Computed properties of NbReS2Te2 (Imm2)

The starting structure is that of ReSTe (F-43m), with 1/2 of the Re replaced by Nb in one ordered arrangement.

PBEsol: plane-wave DFT (our DFT code), gave the structure
HSE06: hybrid DFT (our DFT code), at the PBEsol geometry
PET-MAD-S 1.6: machine-learned potential, relaxed for itself

Computing times, on virtual CPUs of a shared Intel Xeon server
Method | k-points | One run
PBEsol (our DFT code) | 6×6×6 | 3 min on 1 CPU
r2SCAN (VASP) | 6×6×6 | not given
HSE06 (our DFT code) | 6×6×6 | 5.2 min on 12 CPUs
PET-MAD-S 1.6 | n/a | under 1 s on 1 CPU
One run is the wall time to compute the 12-atom cell from scratch, at fixed geometry with those k-points, plus any analysis of its bands, orbitals and charges, which differs between methods.

The formation energy's elemental references include the S8 molecule. HSE06 tends to make a metal's bands too wide and its moments too large, so a GGA is often nearer to measurement. The density of states is a broadened average over interpolated bands, and can be 20% or more from the value at the Fermi level itself.

data_NbReS2Te2
_symmetry_space_group_name_H-M 'Imm2'
_symmetry_Int_Tables_number 44
_cell_length_a 6.983
_cell_length_b 7.44
_cell_length_c 10.278
_cell_angle_alpha 90
_cell_angle_beta 90
_cell_angle_gamma 90
loop_
_atom_site_label
_atom_site_fract_x
_atom_site_fract_y
_atom_site_fract_z
S1 0.2574 0 0.1299
S2 0 0.2517 0.8644
Nb1 0 0.2068 0.0926
Te1 0.2365 0 0.6356
Te2 0 0.2682 0.3746
Re1 0.1956 0 0.9029

Formation energy (eV/atom): PBEsol gives −0.616, PET-MAD-S 1.6 gives −0.696
Volume per atom (Å³): PBEsol gives 22.25, PET-MAD-S 1.6 gives 23.17
Bulk modulus (GPa): PBEsol gives 62, PET-MAD-S 1.6 gives 53
Density of states within 0.4 eV of E_F (states/eV per atom): PBEsol gives 0.54, HSE06 gives 0.39
Shear modulus (GPa): PBEsol gives 21, PET-MAD-S 1.6 gives 19
Debye temperature from elasticity (K): PBEsol gives 201, PET-MAD-S 1.6 gives 191

It has no band gap in PBEsol, and the states at the Fermi level are mainly Te p, Nb d and Re d. It has none in HSE06 either.

At 0 K, PBEsol finds no imaginary vibration at the zone centre.